Relaxed structures: Mg2SiO4

In Mg2SiO4, one Si atom in 6 was replaced by Mn, Ni or Cu. All runs used one cell of 42 atoms, in which the atoms and the lattice relaxed.

Mg2SiO4 (Cmc21), relaxed in HSEsol:
{"group": "Cmc2_1", "cell": {"a": 2.743, "b": 9.311, "c": 9.302}, "sites": [["Mg", "4a", 0, 0.1095, 0.9996], ["Mg", "4a", 0, 0.3615, 0.1687], ["O", "4a", 0, 0.0064, 0.253], ["O", "4a", 0, 0.2477, 0.3608], ["O", "4a", 0, 0.2946, 0.6417], ["O", "4a", 0, 0.4549, 0.9775], ["Si", "4a", 0, 0.373, 0.8139]]}

Mn substituting for Si in Mg2SiO4 (Cmc21), 1 in 6, spin-polarized, relaxed in HSE06:
42
Lattice="4.1591 4.6996 0.0131 -4.1591 4.6996 0.0131 0 0.0261 9.3997" pbc="T T T"
Mg -0.009 1.037 0.022
Mg -1.377 5.736 0.035
Mg 1.386 5.691 0.078
O -1.385 1.933 1.34
O 1.386 1.944 1.353
O -0.002 6.632 1.354
Mg -2.773 3.396 1.627
Mg -0.003 3.398 1.599
Mg 2.776 3.398 1.599
O -0.003 0.067 2.391
O -1.384 4.766 2.404
O 1.386 4.766 2.373
Si -2.773 5.908 2.972
Si -0.001 5.896 2.966
Si 2.774 5.896 2.966
O -0.006 2.326 3.392
O -1.381 7.025 3.406
O 1.386 7.015 3.388
O -2.773 5.139 4.503
O 0.005 5.129 4.491
O 2.768 5.129 4.491
Mg -1.381 3.695 4.694
Mg 1.386 3.698 4.733
Mg -0.006 8.395 4.707
O 0.005 2.792 6.036
O 1.386 7.436 5.957
O -1.391 7.491 6.049
Mg -2.773 6.028 6.303
Mg 0.001 6.03 6.282
Mg 2.772 6.03 6.282
O -1.338 4.673 7.074
O 1.386 4.657 7.083
O 4.111 4.673 7.074
Mn -2.773 3.528 7.662
Si 0.016 3.534 7.656
Si 2.757 3.534 7.656
O -1.32 2.373 8.099
O 1.386 2.408 8.09
O -0.066 7.072 8.112
O 0 4.301 9.195
O 2.773 4.301 9.195
O -2.773 4.351 9.288

Mn substituting for Si in Mg2SiO4 (Cmc21), 1 in 6, spin-polarized, relaxed in PBEsol:
42
Lattice="4.1766 4.7094 0.0131 -4.1766 4.7094 0.0131 0 0.026 9.421" pbc="T T T"
Mg -0.007 1.042 0.014
Mg 1.392 5.721 0.042
Mg -1.385 5.752 0.027
O -1.391 1.937 1.339
O 1.392 1.948 1.352
O -0.002 6.647 1.352
Mg -2.784 3.403 1.631
Mg -0.002 3.409 1.602
Mg 2.787 3.409 1.602
O -0.002 0.062 2.399
O -1.39 4.772 2.412
O 1.392 4.77 2.386
Si -2.784 5.92 2.981
Si 0 5.909 2.974
Si 2.784 5.909 2.974
O -0.006 2.342 3.405
O 1.392 7.04 3.4
O -1.386 7.051 3.418
O 0.005 5.14 4.507
O 2.78 5.14 4.507
O -2.784 5.152 4.52
Mg -1.387 3.7 4.698
Mg 1.392 3.696 4.725
Mg -0.005 8.409 4.711
O 0.005 2.796 6.049
O 1.392 7.453 5.963
O -1.398 7.505 6.062
Mg -2.784 6.03 6.325
Mg 0.003 6.042 6.296
Mg 2.781 6.042 6.296
O -1.344 4.684 7.094
O 1.392 4.674 7.106
O 4.128 4.684 7.094
Mn -2.784 3.532 7.68
Si 0.013 3.541 7.675
Si 2.771 3.541 7.675
O -1.33 2.368 8.121
O 1.392 2.401 8.116
O -0.063 7.078 8.134
O -0.001 4.311 9.22
O 2.786 4.311 9.22
O -2.784 4.355 9.31

Mn substituting for Si in Mg2SiO4 (Cmc21), 1 in 6, spin-polarized, relaxed in r2SCAN:
42
Lattice="4.167 4.699 0.0134 -4.167 4.699 0.0134 0 0.0265 9.4114" pbc="T T T"
Mg -0.009 1.043 0.017
Mg -1.38 5.742 0.031
Mg 1.389 5.701 0.061
O -1.387 1.936 1.342
O 1.389 1.948 1.355
O -0.002 6.635 1.355
Mg -2.778 3.398 1.631
Mg -0.003 3.402 1.601
Mg 2.781 3.403 1.601
O -0.002 0.065 2.395
O -1.387 4.764 2.409
O 1.389 4.763 2.379
Si -2.778 5.909 2.979
Si -0.001 5.897 2.972
Si 2.779 5.897 2.972
O -0.006 2.334 3.4
O -1.383 7.033 3.413
O 1.389 7.022 3.395
O -2.778 5.14 4.511
O 0.005 5.129 4.498
O 2.773 5.129 4.498
Mg -1.383 3.69 4.694
Mg 1.389 3.69 4.728
Mg -0.006 8.389 4.707
O 0.005 2.788 6.044
O 1.389 7.431 5.958
O -1.394 7.487 6.057
Mg -2.778 6.02 6.315
Mg 0.002 6.026 6.29
Mg 2.776 6.026 6.29
O -1.338 4.675 7.083
O 1.389 4.66 7.094
O 4.116 4.675 7.083
Mn -2.778 3.525 7.673
Si 0.015 3.532 7.667
Si 2.763 3.532 7.667
O -1.32 2.362 8.113
O 1.389 2.4 8.104
O -0.069 7.061 8.126
O -0.001 4.3 9.208
O 2.779 4.3 9.208
O -2.778 4.352 9.305

Mn substituting for Si in Mg2SiO4 (Cmc21), 1 in 6, spin-polarized, relaxed in HSEsol:
42
Lattice="4.1328 4.6662 0.012 -4.1328 4.6662 0.012 0 0.0237 9.3435" pbc="T T T"
Mg -0.008 1.036 0.016
Mg -1.37 5.703 0.028
Mg 1.378 5.666 0.051
O -1.376 1.921 1.331
O 1.378 1.933 1.343
O -0.001 6.588 1.343
Mg -2.755 3.374 1.616
Mg -0.003 3.379 1.588
Mg 2.758 3.379 1.588
O -0.002 0.067 2.378
O -1.376 4.733 2.39
O 1.378 4.732 2.364
Si 0 5.855 2.947
Si 2.755 5.855 2.947
Si -2.755 5.865 2.954
O -0.005 2.317 3.376
O -1.373 6.983 3.388
O 1.378 6.973 3.371
O -2.755 5.101 4.478
O 0.004 5.092 4.466
O 2.751 5.092 4.466
Mg -1.372 3.659 4.659
Mg 1.378 3.658 4.687
Mg -0.005 8.326 4.671
O 1.378 7.381 5.921
O 0.005 2.768 6
O -1.382 7.434 6.012
Mg 0.001 5.98 6.243
Mg 2.754 5.98 6.243
Mg -2.755 5.977 6.266
O -1.333 4.637 7.034
O 1.378 4.624 7.045
O 4.088 4.637 7.034
Mn -2.755 3.5 7.615
Si 0.015 3.505 7.61
Si 2.74 3.505 7.61
O 1.378 2.38 8.046
O -1.318 2.347 8.053
O -0.06 7.013 8.065
O -0.001 4.268 9.141
O 2.756 4.268 9.141
O -2.755 4.316 9.231

Cu substituting for Si in Mg2SiO4 (Cmc21), 1 in 6, spin-polarized, relaxed in HSE06:
42
Lattice="4.1706 4.7049 -0.0005 -4.1706 4.7049 -0.0005 0 -0.001 9.3616" pbc="T T T"
Mg 1.39 5.703 0.031
O -1.394 1.928 1.338
O 1.39 1.92 1.328
O 0.004 6.632 1.337
Mg -2.78 3.384 1.623
Mg 0 3.39 1.579
Mg 2.781 3.39 1.579
O -0.003 0.054 2.383
O -1.387 4.759 2.382
O 1.39 4.768 2.362
Si -2.78 5.902 2.942
Si -0.004 5.895 2.939
Si 2.784 5.895 2.939
O 0.002 2.314 3.369
O -1.393 7.019 3.369
O 1.39 7.021 3.391
O -2.78 5.128 4.473
O 0.009 5.133 4.463
O 2.771 5.133 4.463
Mg -1.371 3.707 4.67
Mg 1.39 3.687 4.704
Mg -0.02 8.412 4.67
O 1.39 7.44 5.93
O 0.008 2.777 5.992
O -1.398 7.482 5.991
Mg -2.78 6.004 6.273
Mg -0.005 6.025 6.252
Mg 2.786 6.025 6.252
O -1.311 4.668 7.029
O 1.39 4.651 7.041
O 4.091 4.668 7.029
Cu -2.78 3.506 7.616
Si 0.014 3.521 7.61
Si 2.767 3.521 7.61
O 1.39 2.39 8.037
O -1.28 2.331 8.061
O -0.111 7.036 8.06
O -2.78 4.326 9.233
O 0.005 4.278 9.155
O 2.775 4.278 9.155
Mg -0.02 1.035 9.342
Mg -1.37 5.74 9.342

Cu substituting for Si in Mg2SiO4 (Cmc21), 1 in 6, spin-polarized, relaxed in r2SCAN:
42
Lattice="4.1829 4.7035 -0.0008 -4.1829 4.7035 -0.0008 0 -0.0016 9.3744" pbc="T T T"
Mg 1.394 5.712 0.015
O -1.4 1.93 1.343
O 1.394 1.922 1.331
O 0.006 6.634 1.342
Mg -2.789 3.389 1.623
Mg 0 3.393 1.579
Mg 2.789 3.393 1.579
O -0.004 0.049 2.388
O -1.391 4.753 2.387
O 1.394 4.76 2.366
Si -2.789 5.903 2.95
Si -0.005 5.89 2.944
Si 2.794 5.89 2.944
O 0.002 2.322 3.375
O -1.396 7.025 3.374
O 1.394 7.028 3.397
O -2.789 5.129 4.479
O 0.009 5.131 4.47
O 2.779 5.131 4.47
Mg -1.375 3.704 4.681
Mg 1.394 3.681 4.707
Mg -0.019 8.408 4.68
O 1.394 7.432 5.918
O 0.01 2.772 5.996
O -1.405 7.475 5.995
Mg -2.789 5.995 6.285
Mg -0.002 6.024 6.259
Mg 2.791 6.024 6.259
O -1.309 4.67 7.035
O 4.098 4.67 7.035
O 1.394 4.655 7.053
Cu -2.789 3.502 7.629
Si 0.012 3.516 7.621
Si 2.777 3.516 7.621
O -1.276 2.316 8.077
O 1.394 2.381 8.053
O -0.119 7.019 8.076
O 0.007 4.275 9.167
O 2.782 4.275 9.167
O -2.789 4.334 9.259
Mg -1.374 5.74 9.35
Mg -0.02 1.036 9.35
